Relaxed structures: Bi2Te3

Biaxial strain was applied to Bi2Te3 in the (0001) plane. Positive strain is tensile. The atoms and the rest of the lattice relaxed, so that the only stress is the imposed one.

Bi2Te3 (R-3m), -1.6% biaxial strain in the (0001) plane, relaxed in PBE+D3(BJ):
{"group": "R-3m", "cell": {"a": 4.323, "c": 30.747}, "sites": [["Bi", "6c", 0, 0, 0.4], ["Te", "3a", 0, 0, 0], ["Te", "6c", 0, 0, 0.2092]]}

Bi2Te3 (R-3m), -0.8% biaxial strain in the (0001) plane, relaxed in PBE+D3(BJ):
{"group": "R-3m", "cell": {"a": 4.358, "c": 30.49}, "sites": [["Bi", "6c", 0, 0, 0.4001], ["Te", "3a", 0, 0, 0], ["Te", "6c", 0, 0, 0.2093]]}

Bi2Te3 (R-3m), +0.8% biaxial strain in the (0001) plane, relaxed in PBE+D3(BJ):
{"group": "R-3m", "cell": {"a": 4.428, "c": 29.965}, "sites": [["Bi", "6c", 0, 0, 0.4003], ["Te", "3a", 0, 0, 0], ["Te", "6c", 0, 0, 0.2093]]}

Bi2Te3 (R-3m), +1.6% biaxial strain in the (0001) plane, relaxed in PBE+D3(BJ) (doubtful):
{"group": "R-3m", "cell": {"a": 4.463, "c": 29.697}, "sites": [["Bi", "6c", 0, 0, 0.4004], ["Te", "3a", 0, 0, 0], ["Te", "6c", 0, 0, 0.2093]]}

Bi2Te3 (R-3m), +1.6% biaxial strain in the (0001) plane, other dimensions held, relaxed in PBE+D3(BJ):
{"group": "R-3m", "cell": {"a": 4.463, "c": 30.226}, "sites": [["Bi", "6c", 0, 0, 0.3998], ["Te", "3a", 0, 0, 0], ["Te", "6c", 0, 0, 0.2105]]}
